Relaxed structures: Na3Ba3SbBi2

One point defect at a time was put into Na3Ba3SbBi2: Bi interstitial; O interstitial. The perfect cell has 27 atoms. Its lattice was held, and the atoms relaxed.

Na3Ba3SbBi2 (P31m), relaxed in r2SCAN:
{"group": "P31m", "cell": {"a": 8.63, "c": 5.121}, "sites": [["Ba", "3c", 0, 0.5859, 0.5], ["Bi", "2b", "1/3", "2/3", 0.0003], ["Na", "3c", 0, 0.2377, 0.9999], ["Sb", "1a", 0, 0, 0.4996]]}

Na3Ba3SbBi2 (P31m), relaxed in PBEsol:
{"group": "P31m", "cell": {"a": 8.512, "c": 5.068}, "sites": [["Ba", "3c", 0, 0.5857, 0.4999], ["Bi", "2b", "1/3", "2/3", 0.9996], ["Na", "3c", 0, 0.238, 0.0002], ["Sb", "1a", 0, 0, 0.5007]]}

A neutral Bi interstitial in Na3Ba3SbBi2 (P31m), 27-atom cell, spin-polarized, relaxed in r2SCAN:
28
Lattice="-4.3152 7.4741 5.1209 -4.3152 -7.4741 5.1209 8.6303 0 5.1209" pbc="T T T"
Sb 1.241 0.449 2.449
Bi -1.219 -0.912 2.522
Na -1.016 1.644 4.812
Na 2.044 -0.105 5.224
Bi 4.277 2.528 5.21
Na -0.996 -1.931 5.31
Ba -3.514 0.107 7.604
Ba 1.568 3.085 7.608
Ba -2.64 4.454 7.572
Ba -2.312 -3.891 7.748
Sb 0.044 -0.126 7.698
Ba 4.287 0.038 7.75
Ba 1.841 -3.306 7.775
Na -6.432 0.045 9.904
Na 3.072 5.545 9.91
Bi -4.369 -2.469 10.192
Na -1.079 1.762 10.245
Bi -4.263 2.486 10.215
Bi 4.208 2.504 10.213
Bi -0.122 4.902 10.235
Bi 4.221 -2.498 10.328
Na -1.074 -1.712 10.384
Na 1.908 0.013 10.422
Na 3.309 -5.85 10.507
Ba 1.7 -3.069 12.836
Ba -3.801 0.013 12.832
Sb -0.127 0.07 12.848
Ba 1.769 3.193 12.848

A neutral Bi interstitial in Na3Ba3SbBi2 (P31m), 27-atom cell, spin-polarized, relaxed in PBEsol:
28
Lattice="-4.256 7.3716 5.0677 -4.256 -7.3716 5.0677 8.512 0 5.0677" pbc="T T T"
Sb 1.246 0.42 2.365
Bi -1.23 -0.916 2.541
Na -1.013 1.625 4.754
Bi 4.135 -2.52 5.069
Na 1.988 -0.085 5.145
Bi 4.22 2.488 5.158
Na -0.949 -1.911 5.295
Ba -3.435 0.109 7.518
Ba 1.545 3.054 7.534
Ba -2.608 4.385 7.497
Sb 0.068 -0.114 7.634
Ba -2.287 -3.859 7.674
Ba 1.824 -3.268 7.701
Ba 4.198 0.044 7.665
Na -6.343 0.026 9.745
Na 3.041 5.496 9.82
Bi -4.312 -2.444 10.082
Na -1.057 1.741 10.131
Bi -4.21 2.44 10.113
Bi 4.145 2.482 10.111
Bi 4.179 -2.459 10.223
Na -1.063 -1.693 10.27
Na 1.895 0.017 10.335
Na 3.258 -5.763 10.413
Ba 1.668 -3.027 12.693
Ba -3.748 0.007 12.692
Sb -0.147 0.082 12.71
Ba 1.74 3.146 12.722

A neutral O interstitial in Na3Ba3SbBi2 (P31m), 27-atom cell, relaxed in r2SCAN:
28
Lattice="-4.3152 7.4741 5.1209 -4.3152 -7.4741 5.1209 8.6303 0 5.1209" pbc="T T T"
Sb 0.034 0.058 2.579
Na 2.128 0.104 5.014
Na -0.974 1.895 5.014
Bi 4.318 -2.452 5.131
Bi -4.282 2.514 5.131
Na -1.017 -1.761 5.2
Ba -2.367 -4.1 7.656
Ba 1.597 -2.953 7.675
O -0.934 -1.618 7.658
Ba -3.356 -0.094 7.675
Ba 5.086 0.022 7.689
Sb 0.115 0.199 7.687
Ba 1.852 3.208 7.696
Ba -2.525 4.416 7.689
Na -1.015 -1.757 10.128
Na 3.32 -5.639 10.248
Bi 4.284 -2.456 10.194
Na -6.544 0.056 10.248
Bi -4.269 2.482 10.194
Bi 0.036 -4.952 10.275
Bi -4.307 -2.444 10.275
Na 3.32 5.75 10.277
Na 2.15 0.058 10.353
Na -1.025 1.89 10.353
Ba 1.82 -3.055 12.801
Ba -3.556 0.049 12.801
Sb -0.005 -0.009 12.792
Ba 1.799 3.117 12.812

A neutral O interstitial in Na3Ba3SbBi2 (P31m), 27-atom cell, relaxed in PBEsol:
28
Lattice="-4.256 7.3716 5.0677 -4.256 -7.3716 5.0677 8.512 0 5.0677" pbc="T T T"
Sb 0.034 0.059 2.55
Na 2.097 0.106 4.968
Na -0.957 1.869 4.968
Bi 4.258 -2.413 5.08
Na -1.003 -1.738 5.107
Bi -4.219 2.481 5.08
Ba -2.327 -4.03 7.575
Ba 1.568 -2.915 7.591
O -0.931 -1.613 7.575
Ba -3.309 -0.1 7.591
Ba 5.014 0.025 7.609
Sb 0.12 0.207 7.61
Ba 1.825 3.162 7.621
Ba -2.485 4.354 7.609
Na 3.276 -5.561 10.142
Bi 4.224 -2.424 10.08
Na -1 -1.732 10.057
Na -6.454 0.056 10.142
Bi -4.211 2.447 10.08
Bi 0.04 -4.879 10.172
Bi -4.245 -2.405 10.172
Na 2.117 0.055 10.242
Na -1.01 1.861 10.242
Na 3.27 5.664 10.174
Ba 1.8 -3.016 12.671
Sb -0.008 -0.014 12.665
Ba -3.512 0.051 12.671
Ba 1.774 3.072 12.674
